Computed properties of In4Al4N7P (Pm)

This crystal was built from In4Ga4N7P (Pm; itself made from GaN by substitution) by replacing Ga by Al.

VASP relaxed the cell in PBE, with PBE PAW potentials (N, Al, P, In_d), a 520 eV cutoff, Gaussian smearing of 0.02 eV. A copy was also relaxed with the machine-learned potential PET-OMat-S.

Computing times, on virtual CPUs of a shared server
Method | k-points | One run
PBE (VASP) | 3×7×3 | 4.8 min on 1 CPU
r2SCAN (VASP) | 3×7×3 | 4.8 min on 2 CPUs
PET-OMat-S | n/a | under 1 s on 1 CPU
One run is the wall time to compute the 16-atom cell from scratch, at fixed geometry with those k-points, plus any analysis of its bands, orbitals and charges, which differs between methods.

The formation energy's elemental references include orthorhombic P.

The crystal is monoclinic, Pm (No. 6), with a = 7.986 Å, b = 3.419 Å, c = 8.325 Å, β = 92.7°. Its sites are N 1a (0.645, 0, 0.520), 1b (0.961, 1/2, 0.650), 1b (0.892, 1/2, 0.238), 1a (0.265, 0, 0.396), 1b (0.474, 1/2, 0.165), 1b (0.375, 1/2, 0.688), 1a (0.719, 0, 0.876); P 1a (0.178, 0, 0.966); Al 1a (0.829, 0, 0.676), 1a (0.365, 0, 0.194), 1b (0.162, 1/2, 0.783), 1a (0.418, 0, 0.581); In 1b (0.668, 1/2, 0.364), 1b (0.097, 1/2, 0.415), 1a (0.898, 0, 0.080), 1b (0.554, 1/2, 0.908).

At 0 K, PET-OMat-S finds no imaginary vibration in a supercell of 64 atoms.

Property | Method and value
Formation energy (eV/atom) | PBE gives −0.497, PET-OMat-S gives −0.546
Volume per atom (Å³) | PBE gives 14.19, PET-OMat-S gives 14.19
Bulk modulus (GPa) | PET-OMat-S gives 132

It has no band gap in PBE.